Computed properties of Ru2PtNiAl4 (P4mm)

The starting structure is that of NiAl (Pm-3m), with 1/2 of the Ni replaced by Ru and 1/4 of the Ni replaced by Pt in one ordered arrangement.

Structure relaxed by r2SCAN in our DFT code. Relaxed separately: the hybrid HSE06 (our DFT code), PBEsol (our DFT code) and the hybrid HISS+SOC (our DFT code).

Computing times, on virtual CPUs of a shared AMD EPYC server
Method | k-points | One run
r2SCAN (our DFT code) | 13×13×4 | 84 s on 1 CPU
r2SCAN (VASP) | 13×13×4 | not given
PBEsol (our DFT code) | 13×13×4 | 50 s on 1 CPU
r2SCAN (our DFT code, second run) | 13×13×4 | 43 s on 1 CPU
TM (VASP) | 13×13×4 | not given
HSE06 (our DFT code) | 11×11×3 | 65 s on 4 CPUs
HISS+SOC (our DFT code) | 11×11×3 | 1.7 min on 16 CPUs
PBEsol+DMFT (w2dynamics) | 14×14×4 | not given
One run is the wall time to compute the 8-atom cell from scratch, at fixed geometry with those k-points, plus any analysis of its bands, orbitals and charges, which differs between methods. DMFT's k-points and times are for primitive cells, which can have fewer atoms, and one run covers its bands and all the iterations of its loop.

The properties listed below are for a state with no moment on Ni. HSE06 tends to make a metal's bands too wide and its moments too large, so a GGA is often nearer to measurement. HISS+SOC tends to make a metal's bands too wide and its moments too large, so a GGA is often nearer to measurement. HISS is a doubly range-separated hybrid on PBE, with exact exchange only at middle range. The density of states is a broadened average over interpolated bands, and can be 20% or more from the value at the Fermi level itself.

data_Ru2PtNiAl4
_symmetry_space_group_name_H-M 'P4mm'
_symmetry_Int_Tables_number 99
_cell_length_a 3.016
_cell_length_b 3.016
_cell_length_c 11.58
_cell_angle_alpha 90
_cell_angle_beta 90
_cell_angle_gamma 90
loop_
_atom_site_label
_atom_site_fract_x
_atom_site_fract_y
_atom_site_fract_z
Al1 0.5 0.5 0.1128
Al2 0.5 0.5 0.3841
Al3 0.5 0.5 0.6287
Al4 0.5 0.5 0.8746
Ni1 0 0 0.0015
Ru1 0 0 0.4989
Ru2 0 0 0.7578
Pt1 0 0 0.2416

At 0 K, PBEsol finds no imaginary vibration at the zone centre.

Property | r2SCAN | HSE06 | PBEsol | HISS+SOC
Formation energy (eV/atom) | −0.823 | −0.944 | −0.759 | n/a
Volume per atom (Å³) | 13.17 | 13.11 | 13.10 | 12.96
Bulk modulus (GPa) | 202 | 202 | 201 | n/a
Density of states at E_F (states/eV per atom) | 0.38 | 0.24 | 0.44 | 0.22
Shear modulus (GPa) | 103 | 104 | 98 | n/a
Debye temperature from elasticity (K) | 479 | 480 | 467 | n/a

It has no band gap in r2SCAN. It has none in HSE06 or HISS+SOC either. RPA@r2SCAN in the program VASP has no result, as it didn't converge within the allowed steps. Dynamical mean-field theory (PBEsol+DMFT in w2dynamics; U = 8.5 eV and J = 0.93 eV on Ni d; U = 4.7 eV and J = 0.62 eV on Ru d) describes the paramagnet at 600 K. Such results depend on U and J. The paramagnet is a Fermi liquid. It has a mass enhancement of 1.1 and no large unscreened d moment.